Relaxed structures: C14H4S12

Hydrostatic pressure was applied to C14H4S12. The atoms and the lattice relaxed at each pressure.

C14H4S12 (P-1), relaxed in r2SCAN+D3(BJ):
{"group": "P-1", "cell": {"a": 6.159, "b": 6.386, "c": 12.187, "alpha": 78.79, "beta": 76.11, "gamma": 82.28}, "sites": [["C", "2i", 0.0192, 0.9045, 0.9821], ["C", "2i", 0.0277, 0.8622, 0.3098], ["C", "2i", 0.0605, 0.6713, 0.274], ["C", "2i", 0.2376, 0.4885, 0.5389], ["C", "2i", 0.2715, 0.3004, 0.5034], ["C", "2i", 0.3704, 0.0989, 0.8832], ["C", "2i", 0.4316, 0.8444, 0.1858], ["H", "2i", 0.2714, 0.6368, 0.4799], ["H", "2i", 0.3339, 0.288, 0.4137], ["S", "2i", 0.135, 0.5195, 0.6828], ["S", "2i", 0.1896, 0.2713, 0.9694], ["S", "2i", 0.2151, 0.0556, 0.5948], ["S", "2i", 0.2594, 0.0128, 0.2762], ["S", "2i", 0.2742, 0.8478, 0.89], ["S", "2i", 0.3302, 0.5945, 0.1988]]}

C14H4S12 (P-1), relaxed in r2SCAN+D3(BJ)-ATM:
{"group": "P-1", "cell": {"a": 6.183, "b": 6.416, "c": 12.265, "alpha": 78.76, "beta": 75.55, "gamma": 82.4}, "sites": [["C", "2i", 0.0191, 0.9051, 0.9821], ["C", "2i", 0.0261, 0.8621, 0.3101], ["C", "2i", 0.0588, 0.6722, 0.2744], ["C", "2i", 0.2383, 0.4874, 0.5377], ["C", "2i", 0.2719, 0.3003, 0.5024], ["C", "2i", 0.371, 0.0987, 0.8831], ["C", "2i", 0.4303, 0.8453, 0.1855], ["H", "2i", 0.2714, 0.6353, 0.4788], ["H", "2i", 0.3332, 0.288, 0.4128], ["S", "2i", 0.137, 0.5178, 0.6815], ["S", "2i", 0.1896, 0.2706, 0.9687], ["S", "2i", 0.2166, 0.0564, 0.5939], ["S", "2i", 0.2576, 0.0128, 0.2757], ["S", "2i", 0.2739, 0.8492, 0.8894], ["S", "2i", 0.3284, 0.5965, 0.1985]]}

C14H4S12 (P-1), at 2 GPa, relaxed in r2SCAN+D3(BJ):
{"group": "P-1", "cell": {"a": 5.953, "b": 6.164, "c": 11.571, "alpha": 78.81, "beta": 80.88, "gamma": 81.38}, "sites": [["C", "2i", 0.0202, 0.9003, 0.9824], ["C", "2i", 0.0425, 0.8587, 0.3091], ["C", "2i", 0.078, 0.6599, 0.2732], ["C", "2i", 0.2382, 0.4939, 0.5503], ["C", "2i", 0.2767, 0.298, 0.5148], ["C", "2i", 0.3645, 0.1018, 0.8837], ["C", "2i", 0.448, 0.8355, 0.1905], ["H", "2i", 0.284, 0.6438, 0.4907], ["H", "2i", 0.3545, 0.2843, 0.4249], ["S", "2i", 0.1133, 0.5382, 0.692], ["S", "2i", 0.1898, 0.2777, 0.9739], ["S", "2i", 0.2028, 0.0465, 0.6014], ["S", "2i", 0.2782, 0.0092, 0.2825], ["S", "2i", 0.2783, 0.8368, 0.8961], ["S", "2i", 0.3523, 0.575, 0.2056]]}

C14H4S12 (P-1), at 2 GPa, relaxed in rVV10:
{"group": "P-1", "cell": {"a": 6.0, "b": 6.17, "c": 11.62, "alpha": 79.0, "beta": 81.08, "gamma": 81.38}, "sites": [["C", "2i", 0.0201, 0.9001, 0.9822], ["C", "2i", 0.0441, 0.8577, 0.309], ["C", "2i", 0.0789, 0.6585, 0.2725], ["C", "2i", 0.2391, 0.4953, 0.5514], ["C", "2i", 0.2771, 0.2984, 0.5155], ["C", "2i", 0.365, 0.1022, 0.8843], ["C", "2i", 0.4496, 0.8343, 0.1905], ["H", "2i", 0.2859, 0.646, 0.4925], ["H", "2i", 0.3552, 0.2837, 0.4256], ["S", "2i", 0.1135, 0.5403, 0.6938], ["S", "2i", 0.1908, 0.2789, 0.9759], ["S", "2i", 0.2018, 0.0452, 0.6016], ["S", "2i", 0.2793, 0.8344, 0.8966], ["S", "2i", 0.2808, 0.0088, 0.2839], ["S", "2i", 0.3539, 0.5715, 0.2051]]}

C14H4S12 (P-1), at 2 GPa, relaxed in r2SCAN+D3(BJ)-ATM:
{"group": "P-1", "cell": {"a": 5.969, "b": 6.185, "c": 11.622, "alpha": 78.82, "beta": 80.59, "gamma": 81.48}, "sites": [["C", "2i", 0.0202, 0.9007, 0.9824], ["C", "2i", 0.0422, 0.8587, 0.3088], ["C", "2i", 0.0776, 0.6607, 0.273], ["C", "2i", 0.2376, 0.4934, 0.55], ["C", "2i", 0.2759, 0.2981, 0.5147], ["C", "2i", 0.3649, 0.1015, 0.8839], ["C", "2i", 0.4473, 0.8362, 0.1901], ["H", "2i", 0.2826, 0.6431, 0.4904], ["H", "2i", 0.3525, 0.2845, 0.4248], ["S", "2i", 0.1138, 0.5368, 0.6918], ["S", "2i", 0.1899, 0.2769, 0.9738], ["S", "2i", 0.2031, 0.0473, 0.6016], ["S", "2i", 0.2777, 0.0093, 0.2819], ["S", "2i", 0.2781, 0.8374, 0.8962], ["S", "2i", 0.3517, 0.5764, 0.2052]]}

C14H4S12 (P-1), at 4 GPa, relaxed in r2SCAN+D3(BJ):
{"group": "P-1", "cell": {"a": 5.845, "b": 6.043, "c": 11.283, "alpha": 78.52, "beta": 82.77, "gamma": 80.7}, "sites": [["C", "2i", 0.0211, 0.8978, 0.9827], ["C", "2i", 0.0424, 0.8604, 0.3095], ["C", "2i", 0.0795, 0.6567, 0.2739], ["C", "2i", 0.2415, 0.4957, 0.5517], ["C", "2i", 0.2822, 0.2951, 0.5167], ["C", "2i", 0.3642, 0.1022, 0.8839], ["C", "2i", 0.4504, 0.8337, 0.1921], ["H", "2i", 0.2908, 0.6469, 0.4915], ["H", "2i", 0.365, 0.2803, 0.4267], ["S", "2i", 0.1094, 0.5462, 0.6923], ["S", "2i", 0.1898, 0.282, 0.9747], ["S", "2i", 0.2036, 0.0399, 0.6014], ["S", "2i", 0.28, 0.0123, 0.2839], ["S", "2i", 0.2819, 0.8309, 0.8983], ["S", "2i", 0.3568, 0.5681, 0.2081]]}

C14H4S12 (P-1), at 4 GPa, relaxed in rVV10:
{"group": "P-1", "cell": {"a": 5.891, "b": 6.068, "c": 11.346, "alpha": 78.81, "beta": 82.8, "gamma": 80.77}, "sites": [["C", "2i", 0.0211, 0.898, 0.9824], ["C", "2i", 0.0428, 0.8589, 0.3097], ["C", "2i", 0.0794, 0.6557, 0.2734], ["C", "2i", 0.2417, 0.4972, 0.552], ["C", "2i", 0.2823, 0.2963, 0.5164], ["C", "2i", 0.365, 0.1028, 0.8843], ["C", "2i", 0.4511, 0.8325, 0.1919], ["H", "2i", 0.2909, 0.649, 0.4923], ["H", "2i", 0.3649, 0.2807, 0.4264], ["S", "2i", 0.1109, 0.5474, 0.6937], ["S", "2i", 0.1906, 0.2827, 0.9767], ["S", "2i", 0.2038, 0.0403, 0.601], ["S", "2i", 0.2813, 0.0114, 0.2852], ["S", "2i", 0.2827, 0.8297, 0.8982], ["S", "2i", 0.3569, 0.5655, 0.2072]]}

C14H4S12 (P-1), at 4 GPa, relaxed in r2SCAN+D3(BJ)-ATM:
{"group": "P-1", "cell": {"a": 5.856, "b": 6.057, "c": 11.314, "alpha": 78.55, "beta": 82.58, "gamma": 80.78}, "sites": [["C", "2i", 0.021, 0.8981, 0.9827], ["C", "2i", 0.0423, 0.8606, 0.3093], ["C", "2i", 0.0792, 0.6577, 0.2738], ["C", "2i", 0.241, 0.4954, 0.5516], ["C", "2i", 0.2816, 0.2952, 0.5167], ["C", "2i", 0.3643, 0.1021, 0.8839], ["C", "2i", 0.45, 0.8342, 0.1918], ["H", "2i", 0.2901, 0.6463, 0.4914], ["H", "2i", 0.3639, 0.2803, 0.4268], ["S", "2i", 0.1095, 0.5451, 0.6924], ["S", "2i", 0.1897, 0.2815, 0.9745], ["S", "2i", 0.2038, 0.0404, 0.6017], ["S", "2i", 0.2797, 0.0126, 0.2834], ["S", "2i", 0.2815, 0.8315, 0.8981], ["S", "2i", 0.3562, 0.5692, 0.2078]]}

C14H4S12 (P-1), at 6 GPa, relaxed in rVV10:
{"group": "P-1", "cell": {"a": 5.822, "b": 5.986, "c": 11.161, "alpha": 78.53, "beta": 83.82, "gamma": 80.29}, "sites": [["C", "2i", 0.0216, 0.8964, 0.9825], ["C", "2i", 0.0403, 0.8604, 0.3095], ["C", "2i", 0.0777, 0.6542, 0.2734], ["C", "2i", 0.2439, 0.4993, 0.5515], ["C", "2i", 0.2859, 0.2953, 0.5162], ["C", "2i", 0.3654, 0.1032, 0.8844], ["C", "2i", 0.4508, 0.8316, 0.1924], ["H", "2i", 0.2928, 0.6529, 0.491], ["H", "2i", 0.3694, 0.2799, 0.4255], ["S", "2i", 0.1116, 0.5517, 0.6935], ["S", "2i", 0.1904, 0.2859, 0.977], ["S", "2i", 0.2064, 0.0363, 0.6007], ["S", "2i", 0.28, 0.014, 0.2854], ["S", "2i", 0.2849, 0.8263, 0.8991], ["S", "2i", 0.357, 0.5619, 0.2077]]}

C14H4S12 (P-1), at 6 GPa, relaxed in r2SCAN+D3(BJ)-ATM:
{"group": "P-1", "cell": {"a": 5.779, "b": 5.97, "c": 11.106, "alpha": 78.29, "beta": 83.93, "gamma": 80.23}, "sites": [["C", "2i", 0.0218, 0.8964, 0.9829], ["C", "2i", 0.0423, 0.8614, 0.3098], ["C", "2i", 0.0805, 0.6551, 0.2747], ["C", "2i", 0.2436, 0.4963, 0.5523], ["C", "2i", 0.286, 0.2925, 0.5179], ["C", "2i", 0.3638, 0.1026, 0.8837], ["C", "2i", 0.452, 0.8327, 0.1932], ["H", "2i", 0.2956, 0.6479, 0.4917], ["H", "2i", 0.3726, 0.2767, 0.4281], ["S", "2i", 0.1066, 0.5509, 0.692], ["S", "2i", 0.1894, 0.2847, 0.975], ["S", "2i", 0.2041, 0.0355, 0.6015], ["S", "2i", 0.2808, 0.0148, 0.2845], ["S", "2i", 0.284, 0.8273, 0.8997], ["S", "2i", 0.3596, 0.564, 0.21]]}
